Zr3Mo3C2N4 (P-3m1)

This crystal was modelled from Hf3Mo3C2N4 (P-3m1; itself made from MoN by substitution) by replacing Hf by Zr.

Method
Our DFT code relaxed the cell in r2SCAN, with our DFT code's soft PAW datasets, plane waves to 500 eV, Gaussian smearing of 0.1 eV. A copy was also relaxed with PBEsol (our DFT code) and the machine-learned potential PET-MAD-S 1.6.

Computing times, on virtual CPUs of a shared Intel Xeon (Granite Rapids) server
Method | k-points | One run
r2SCAN (our DFT code) | 12×12×2 | 65 s on 1 CPU
r2SCAN (VASP) | 12×12×2 | not given
PBEsol (our DFT code) | 12×12×2 | 47 s on 1 CPU
r2SCAN+D3(BJ)-ATM (our DFT code) | 12×12×2 | 44 s on 1 CPU
PET-MAD-S 1.6 | n/a | under 1 s on 1 CPU
One run is the wall time to compute the 12-atom cell from scratch, at fixed geometry with those k-points, plus any analysis of its bands, orbitals and charges, which differs between methods.

A machine-learned potential finds that this structure, once disturbed, distorts and gains at least 28 meV per atom. The density of states is a broadened average over interpolated bands, and can be 20% or more from the value at the Fermi level itself. The formation energy's elemental references include diamond-cubic C.

Structure
data_Zr3Mo3C2N4
_symmetry_space_group_name_H-M 'P-3m1'
_symmetry_Int_Tables_number 164
_cell_length_a 3.094
_cell_length_b 3.094
_cell_length_c 16.853
_cell_angle_alpha 90
_cell_angle_beta 90
_cell_angle_gamma 120
loop_
_atom_site_label
_atom_site_fract_x
_atom_site_fract_y
_atom_site_fract_z
C1 0.6667 0.3333 0.4103
N1 0.3333 0.6667 0.2384
N2 0.6667 0.3333 0.0795
Mo1 0 0 0.1603
Mo2 0 0 0
Zr1 0 0 0.3284
Zr2 0 0 0.5

Properties
Formation energy (eV/atom): r2SCAN gives −0.494, PBEsol gives −0.499, PET-MAD-S 1.6 gives −0.547
Volume per atom (Å³): r2SCAN gives 11.64, PBEsol gives 11.36, PET-MAD-S 1.6 gives 11.69
Bulk modulus (GPa): PBEsol gives 274, PET-MAD-S 1.6 gives 253
Density of states within 0.4 eV of E_F (states/eV per atom): r2SCAN gives 0.45, PBEsol gives 0.48

It has no band gap in r2SCAN.

Stability
At 0 K, PBEsol finds it unstable, with imaginary vibration at the zone centre (down to 94i cm⁻¹).